Relaxed structures: Fe2Pd3Ni3

In Fe2Pd3Ni3, one Ni atom in 12 (site 2 of 3) was replaced by Zn or Pt. All runs used one cell of 32 atoms, in which the atoms and the lattice relaxed.

Fe2Pd3Ni3 (Pmmm), spin-polarized, relaxed in r2SCAN:
{"group": "Pmmm", "cell": {"a": 3.659, "b": 3.742, "c": 7.416}, "sites": [["Fe", "2q", 0, 0, 0.239], ["Ni", "1b", 0.5, 0, 0], ["Ni", "1e", 0, 0.5, 0], ["Ni", "1g", 0, 0.5, 0.5], ["Pd", "1d", 0.5, 0, 0.5], ["Pd", "2t", 0.5, 0.5, 0.241]]}

Zn substituting for Ni (site 2 of 3) in Fe2Pd3Ni3 (Pmmm), 1 in 12, spin-polarized, relaxed in r2SCAN:
{"group": "Fmmm", "cell": {"a": 7.547, "b": 14.552, "c": 14.892}, "sites": [["Fe", "16j", 0.25, 0.25, 0.1187], ["Fe", "16n", 0.2413, 0, 0.123], ["Ni", "4a", 0, 0, 0], ["Ni", "8c", 0, 0.25, 0.25], ["Ni", "8h", 0, 0.2484, 0.5], ["Ni", "8i", 0, 0, 0.2494], ["Ni", "16o", 0.2461, 0.1251, 0], ["Pd", "16k", 0.25, 0.126, 0.25], ["Pd", "16m", 0, 0.1234, 0.3792], ["Pd", "16m", 0, 0.1266, 0.1207], ["Zn", "4b", 0, 0, 0.5]]}

Zn substituting for Ni (site 2 of 3) in Fe2Pd3Ni3 (Pmmm), 1 in 12, spin-polarized, relaxed in PBEsol:
{"group": "Fmmm", "cell": {"a": 7.473, "b": 14.489, "c": 14.731}, "sites": [["Fe", "16j", 0.25, 0.25, 0.1186], ["Fe", "16n", 0.2418, 0, 0.3773], ["Ni", "4b", 0, 0, 0.5], ["Ni", "8c", 0, 0.25, 0.25], ["Ni", "8h", 0, 0.2485, 0], ["Ni", "8i", 0, 0, 0.2512], ["Ni", "16o", 0.2463, 0.1253, 0.5], ["Pd", "16k", 0.25, 0.1259, 0.25], ["Pd", "16m", 0, 0.1236, 0.121], ["Pd", "16m", 0, 0.1264, 0.3792], ["Zn", "4a", 0, 0, 0]]}

Pt substituting for Ni (site 2 of 3) in Fe2Pd3Ni3 (Pmmm), 1 in 12, spin-polarized, relaxed in r2SCAN:
{"group": "Fmmm", "cell": {"a": 7.468, "b": 14.759, "c": 14.947}, "sites": [["Fe", "16j", 0.25, 0.25, 0.1195], ["Fe", "16n", 0.2473, 0, 0.3774], ["Ni", "4b", 0, 0, 0.5], ["Ni", "8c", 0, 0.25, 0.25], ["Ni", "8h", 0, 0.2489, 0.5], ["Ni", "8i", 0, 0, 0.2505], ["Ni", "16o", 0.2493, 0.1272, 0.5], ["Pd", "16k", 0.25, 0.1253, 0.25], ["Pd", "16m", 0, 0.1251, 0.3796], ["Pd", "16m", 0, 0.1293, 0.123], ["Pt", "4a", 0, 0, 0]]}

Pt substituting for Ni (site 2 of 3) in Fe2Pd3Ni3 (Pmmm), 1 in 12, spin-polarized, relaxed in PBEsol:
{"group": "Fmmm", "cell": {"a": 7.404, "b": 14.649, "c": 14.812}, "sites": [["Fe", "16j", 0.25, 0.25, 0.1193], ["Fe", "16n", 0.2467, 0, 0.1226], ["Ni", "4a", 0, 0, 0], ["Ni", "8c", 0, 0.25, 0.25], ["Ni", "8h", 0, 0.2492, 0], ["Ni", "8i", 0, 0, 0.2496], ["Ni", "16o", 0.2492, 0.127, 0], ["Pd", "16k", 0.25, 0.1254, 0.25], ["Pd", "16m", 0, 0.1251, 0.1205], ["Pd", "16m", 0, 0.1287, 0.3769], ["Pt", "4b", 0, 0, 0.5]]}
